Y2OsNiGe4 (Amm2)

Y2OsNiGe4 was derived from Y2FeNiGe4 (Amm2) by replacing Fe by Os.

Method
Our DFT code relaxed the cell in PBEsol, with our DFT code's soft PAW datasets, plane waves to 420 eV, Gaussian smearing of 0.1 eV. A copy was also relaxed with the hybrid HSE06 (our DFT code) and the machine-learned potential SevenNet-0.

Computing times, on virtual CPUs of a shared AMD EPYC server
Method | k-points | One run
PBEsol (our DFT code) | 9×9×9 | 2.3 min on 1 CPU
r2SCAN (our DFT code) | 9×9×9 | 2.1 min on 1 CPU
HSE06 (our DFT code) | 7×7×7 | 1.8 min on 8 CPUs
HISS (our DFT code) | 7×7×7 | 1.8 min on 8 CPUs
SevenNet-0 | n/a | under 1 s on 1 CPU
One run is the wall time to compute the 8-atom cell from scratch, at fixed geometry with those k-points, plus any analysis of its bands, orbitals and charges, which differs between methods.

The properties listed below are for a state with no moment on Ni. HSE06 tends to make a metal's bands too wide and its moments too large, so a GGA is often nearer to measurement. The density of states is a broadened average over interpolated bands, and can be 20% or more from the value at the Fermi level itself.

Structure
The crystal is orthorhombic (Amm2). Its primitive cell in fractional coordinates:
a, b, c = 4.091, 4.233, 8.657 Å; α, β, γ = 90°, 103.67°, 90°
Os 0.2139 0 0.4278
Ni 0.5677 0.5 0.1354
Ge 0.633 0 0.266
Ge 0.3553 0 0.7105
Ge 0.434 0.5 0.8679
Ge 0.138 0.5 0.2759
Y 0.0014 0 0.0029
Y 0.7857 0.5 0.5713

Properties
Property | Method and value
Formation energy (eV/atom) | PBEsol gives −0.604, HSE06 gives −0.624, SevenNet-0 gives −0.616
Volume per atom (Å³) | PBEsol gives 18.21, HSE06 gives 18.47, SevenNet-0 gives 18.80
Bulk modulus (GPa) | PBEsol gives 113, HSE06 gives 109
Density of states at E_F (states/eV per atom) | PBEsol gives 0.53, HSE06 gives 0.39
Shear modulus (GPa) | PBEsol gives 30, HSE06 gives 20
Debye temperature from elasticity (K) | PBEsol gives 244, HSE06 gives 202

It has no band gap in PBEsol. It has none in HSE06 or HISS either. VdW-DF2 in the program VASP disagrees on the volume per atom, giving 20.55 Å³.

Stability
At 0 K, PBEsol finds no imaginary vibration at the zone centre, though SevenNet-0 finds it unstable, with imaginary vibration at the zone centre (down to 44i cm⁻¹).